Crystal record: Mo3Fe3Ga2 (R-3m)

The starting structure is that of Mn3Ga (I4/mmm), with Mn replaced by equal parts of Mo and Fe in one ordered arrangement.

We optimised the atoms and lattice with plane-wave PBEsol in VASP, keeping the symmetry. We then ran LAK (VASP) on the result. For comparison we relaxed it with the machine-learned potential MACE-MPA-0.

Computing times, on virtual CPUs of a shared server
Method | k-points | One run
PBEsol (VASP) | 11×11×11 | 3.1 min on 12 CPUs
LAK (VASP) | 11×11×11 | 6.8 min on 16 CPUs
MACE-MPA-0 | n/a | under 1 s on 1 CPU
One run is the wall time to compute the 8-atom cell from scratch, at fixed geometry with those k-points, plus any analysis of its bands, orbitals and charges, which differs between methods.

The density of states is a broadened average over interpolated bands, and can be 20% or more from the value at the Fermi level itself. The spins were started parallel, and another order may lie lower.

The crystal is trigonal (R-3m). Its primitive cell in POSCAR format:
Mo3Fe3Ga2
1.0
3.605 -2.0951 -0.4144
3.605 2.0951 -0.4144
-4.0251 0 7.3508
Fe Ga Mo
3 2 3
Direct
0.744 0.744 0.366
0.256 0.256 0.634
0.5 0.5 0
0.982 0.982 0.723
0.018 0.018 0.277
0.5 0.5 0.5
0.7587 0.7587 0.8881
0.2413 0.2413 0.1119

Property | PBEsol | MACE-MPA-0 | LAK
Formation energy (eV/atom) | −0.016 | 0.007 | n/a
Spin moment per atom (μB) | 0.33 | n/a | 0.91
Volume per atom (Å³) | 13.01 | 13.57 | n/a
Bulk modulus (GPa) | n/a | 190 | n/a
Density of states at E_F (states/eV per atom) | 0.73 | n/a | 0.72

It has no band gap in PBEsol, and the states at the Fermi level are mainly Fe d and Mo d.

At 0 K, MACE-MPA-0 finds it unstable, with imaginary vibration in a supercell of 32 atoms (down to 43i cm⁻¹).